Relaxed structures: CsGeClI2

In CsGeClI2, every Cl atom was replaced by F or Br. Each began in the structure of CsGeClI2, and the atoms and the lattice relaxed within its symmetry.

CsGeClI2 (P4/mmm), unstable to distortion according to a learned potential, relaxed in r2SCAN (VASP):
{"group": "P4/mmm", "cell": {"a": 6.008, "c": 5.249}, "sites": [["Cl", "1b", 0, 0, 0.5], ["Cs", "1d", 0.5, 0.5, 0.5], ["Ge", "1a", 0, 0, 0], ["I", "2f", 0, 0.5, 0]]}

CsGeClI2 (P4/mmm), unstable to distortion according to a learned potential, relaxed in rev-vdW-DF2 (CP2K):
{"group": "P4/mmm", "cell": {"a": 6.057, "c": 5.266}, "sites": [["Cl", "1b", 0, 0, 0.5], ["Cs", "1d", 0.5, 0.5, 0.5], ["Ge", "1a", 0, 0, 0], ["I", "2f", 0, 0.5, 0]]}

CsGeFI2 (P4/mmm), unstable to distortion according to a learned potential, relaxed in r2SCAN (VASP):
{"group": "P4/mmm", "cell": {"a": 6.217, "c": 4.356}, "sites": [["Cs", "1d", 0.5, 0.5, 0.5], ["F", "1b", 0, 0, 0.5], ["Ge", "1a", 0, 0, 0], ["I", "2f", 0, 0.5, 0]]}

CsGeFI2 (P4/mmm), unstable to distortion according to a learned potential, relaxed in rev-vdW-DF2 (CP2K):
{"group": "P4/mmm", "cell": {"a": 6.257, "c": 4.399}, "sites": [["Cs", "1d", 0.5, 0.5, 0.5], ["F", "1b", 0, 0, 0.5], ["Ge", "1a", 0, 0, 0], ["I", "2f", 0, 0.5, 0]]}

CsGeBrI2 (P4/mmm), unstable to distortion according to a learned potential, relaxed in PBEsol (GPAW):
{"group": "P4/mmm", "cell": {"a": 5.895, "c": 5.441}, "sites": [["Br", "1b", 0, 0, 0.5], ["Cs", "1d", 0.5, 0.5, 0.5], ["Ge", "1a", 0, 0, 0], ["I", "2f", 0, 0.5, 0]]}

CsGeBrI2 (P4/mmm), unstable to distortion according to a learned potential, relaxed in rev-vdW-DF2 (CP2K):
{"group": "P4/mmm", "cell": {"a": 6.026, "c": 5.546}, "sites": [["Br", "1b", 0, 0, 0.5], ["Cs", "1d", 0.5, 0.5, 0.5], ["Ge", "1a", 0, 0, 0], ["I", "2f", 0, 0.5, 0]]}

CsGeBrI2 (P4/mmm), held on the lattice of CsGeClI2, relaxed in PBEsol (GPAW):
{"group": "P4/mmm", "cell": {"a": 5.92, "c": 5.177}, "sites": [["Br", "1b", 0, 0, 0.5], ["Cs", "1d", 0.5, 0.5, 0.5], ["Ge", "1a", 0, 0, 0], ["I", "2f", 0, 0.5, 0]]}

CsGeBrI2 (P4/mmm), held on the lattice of CsGeClI2, relaxed in r2SCAN (VASP):
{"group": "P4/mmm", "cell": {"a": 6.008, "c": 5.249}, "sites": [["Br", "1b", 0, 0, 0.5], ["Cs", "1d", 0.5, 0.5, 0.5], ["Ge", "1a", 0, 0, 0], ["I", "2f", 0, 0.5, 0]]}

CsGeBrI2 (P4/mmm), held on the lattice of CsGeClI2, relaxed in rev-vdW-DF2 (CP2K):
{"group": "P4/mmm", "cell": {"a": 6.057, "c": 5.266}, "sites": [["Br", "1b", 0, 0, 0.5], ["Cs", "1d", 0.5, 0.5, 0.5], ["Ge", "1a", 0, 0, 0], ["I", "2f", 0, 0.5, 0]]}
